Monoclinic Ba2SrIn2As4 from first principles

The starting structure is a calculated one from the Alexandria database (agm004560928).

How was it computed?
The geometry is from PBEsol (420 eV cutoff) under symmetry constraints. Single-point runs followed with the hybrid HSE06. Values from the machine-learned potential PET-OMAD-S and r2SCAN follow a separate relaxation.

Computing times, on virtual CPUs of a shared AMD EPYC server
Method | k-points | One run
PBEsol | 6×4×6 | 66 s on 2 CPUs
r2SCAN | 6×4×6 | 81 s on 1 CPU
HSE06 | 4×2×4 | 71 s on 2 CPUs
PET-OMAD-S | n/a | under 1 s on 1 CPU
One run is the wall time to compute the 9-atom cell from scratch, at fixed geometry with those k-points, plus any analysis of its bands, orbitals and charges, which differs between methods. Semilocal runs correct the energies, forces and stresses of HSE06 for a coarse k-mesh, and a single run's time leaves them out.

The HSE06 k-mesh is coarse, which can put its gap about 0.1 eV off.

Where are the atoms?
data_Ba2SrIn2As4
_symmetry_space_group_name_H-M 'C2/m'
_symmetry_Int_Tables_number 12
_cell_length_a 16.481
_cell_length_b 4.34
_cell_length_c 7.739
_cell_angle_alpha 90
_cell_angle_beta 108.7
_cell_angle_gamma 90
loop_
_atom_site_label
_atom_site_fract_x
_atom_site_fract_y
_atom_site_fract_z
As1 0.214 0 0.208
As2 0.4781 0 0.2771
Sr1 0 0 0
In1 0.3329 0 0.0129
Ba1 0.1262 0 0.5519

Ba has 7 As at 3.30 to 3.46 Å.

What does the calculation predict?
Property | Method and value
Band gap (eV) | PBEsol gives 0.05, HSE06 gives 0.60, r2SCAN gives 0.49
Formation energy (eV/atom) | PBEsol gives −0.854, PET-OMAD-S gives −0.840, r2SCAN gives −1.060
Volume per atom (Å³) | PBEsol gives 29.13, PET-OMAD-S gives 29.25, r2SCAN gives 30.41
Bulk modulus (GPa) | PBEsol gives 41, PET-OMAD-S gives 38, r2SCAN gives 40
Harmonic-mean electron mass (m_e) | r2SCAN gives 0.255
Harmonic-mean hole mass (m_e) | HSE06 gives 0.50, r2SCAN gives 0.62
Shear modulus (GPa) | PBEsol gives 21, PET-OMAD-S gives 20, r2SCAN gives 21

What is known of its stability?
At 0 K, PBEsol finds no imaginary vibration at the zone centre.